Relaxed structures: NaCl

One point defect at a time was put into NaCl: Na vacancy; Cl vacancy; O interstitial. The perfect cell has 32 atoms. Its lattice was held, and the atoms relaxed.

A neutral Na vacancy in NaCl (Fm-3m), 32-atom cell, spin-polarized, relaxed in PBE (Quantum ESPRESSO):
31
Lattice="-5.7045 -5.7045 -5.7045 -5.7045 -5.7045 5.7045 -5.7045 5.7045 -5.7045" pbc="T T T"
Na -14.3 -2.892 -5.709
Cl -11.409 -2.855 -5.709
Na -8.522 -2.89 -5.707
Na -11.407 -0.004 -5.711
Cl -8.556 -0.001 -5.711
Cl -11.407 -0.004 -2.957
Na -14.298 -5.706 -2.89
Cl -11.408 -5.705 -2.856
Na -8.52 -5.708 -2.895
Cl -14.261 -2.854 -2.858
Cl -8.557 -2.855 -2.857
Na -5.706 -2.889 -2.893
Cl -5.704 0.001 -2.857
Cl -8.557 2.849 -2.857
Na -5.702 2.89 -2.893
Cl -5.704 -5.704 -2.76
Na -11.41 -2.818 -2.822
Na -8.592 -0.006 -2.822
Cl -11.411 -8.458 -0.005
Na -11.409 -5.703 -0.006
Cl -8.556 -5.706 -0.005
Cl -11.41 -2.945 -0.006
Cl -5.704 -2.853 -0.007
Na -8.596 -2.817 -0.004
Na -2.813 -2.813 -0.002
Cl -8.458 -0.006 -0.004
Na -5.704 -0.003 -0.003
Cl -2.952 -0.005 -0.005
Cl -8.555 -2.854 2.848
Na -8.518 -5.705 2.884
Na -5.7 -2.89 2.882

A neutral Cl vacancy in NaCl (Fm-3m), 32-atom cell, relaxed in PBE (Quantum ESPRESSO):
{"group": "Im-3m", "cell": {"a": 11.409}, "sites": [["Cl", "6b", 0, 0, 0.5], ["Cl", "24h", 0, 0.2496, 0.2496], ["Na", "8c", 0.25, 0.25, 0.25], ["Na", "12d", 0, 0.25, 0.5], ["Na", "12e", 0, 0, 0.2531]]}

A neutral O interstitial in NaCl (Fm-3m), 32-atom cell, relaxed in PBE (Quantum ESPRESSO):
{"group": "R3m", "cell": {"a": 16.135, "c": 9.88}, "sites": [["Cl", "3a", 0, 0, 0.6817], ["Cl", "9b", 0.0057, 0.5029, 0.7455], ["Cl", "9b", 0.0842, 0.1683, 0.4134], ["Cl", "9b", 0.1718, 0.0859, 0.0919], ["Cl", "18c", 0.086, 0.4179, 0.4155], ["Na", "3a", 0, 0, 0.2483], ["Na", "9b", 0.0004, 0.5002, 0.2517], ["Na", "9b", 0.0798, 0.1597, 0.9215], ["Na", "9b", 0.1811, 0.0906, 0.5697], ["Na", "18c", 0.0822, 0.4145, 0.9158], ["O", "3a", 0, 0, 0.8513]]}
